Relaxed structures: Y2PdGe

In Y2PdGe, every Ge atom was replaced by Si or Pb. Each began in the structure of Y2PdGe, and the atoms and the lattice relaxed within its symmetry.

Y2PdGe (P21/m), relaxed in PBEsol (VASP):
{"group": "P2_1/m", "cell": {"a": 5.77, "b": 4.264, "c": 7.712, "beta": 110.38}, "sites": [["Ge", "2e", 0.3274, 0.25, 0.2064], ["Pd", "2e", 0.3568, 0.25, 0.7121], ["Y", "2e", 0.2188, 0.75, 0.4388], ["Y", "2e", 0.2226, 0.75, 0.9171]]}

Y2PdSi (P21/m), relaxed in PBEsol (VASP):
{"group": "P2_1/m", "cell": {"a": 5.74, "b": 4.21, "c": 7.751, "beta": 110.58}, "sites": [["Pd", "2e", 0.3683, 0.25, 0.7156], ["Si", "2e", 0.3366, 0.25, 0.2088], ["Y", "2e", 0.2188, 0.75, 0.9182], ["Y", "2e", 0.219, 0.75, 0.4372]]}

Y2PdPb (P21/m), relaxed in PBEsol (VASP):
{"group": "P2_1/m", "cell": {"a": 6.079, "b": 4.407, "c": 7.979, "beta": 111.3}, "sites": [["Pb", "2e", 0.3162, 0.25, 0.2061], ["Pd", "2e", 0.3381, 0.25, 0.7037], ["Y", "2e", 0.2036, 0.75, 0.4452], ["Y", "2e", 0.2323, 0.75, 0.9057]]}

Y2PdPb (P21/m), held on the lattice of Y2PdGe, relaxed in r2SCAN (VASP):
{"group": "P2_1/m", "cell": {"a": 5.838, "b": 4.31, "c": 7.789, "beta": 110.09}, "sites": [["Pb", "2e", 0.3133, 0.25, 0.2062], ["Pd", "2e", 0.3386, 0.25, 0.7033], ["Y", "2e", 0.2039, 0.75, 0.4446], ["Y", "2e", 0.2309, 0.75, 0.9093]]}

Y2PdPb (P21/m), held on the lattice of Y2PdGe, relaxed in PBEsol (VASP):
{"group": "P2_1/m", "cell": {"a": 5.77, "b": 4.264, "c": 7.712, "beta": 110.38}, "sites": [["Pb", "2e", 0.3104, 0.25, 0.2063], ["Pd", "2e", 0.3421, 0.25, 0.7023], ["Y", "2e", 0.2005, 0.75, 0.4436], ["Y", "2e", 0.2336, 0.75, 0.909]]}
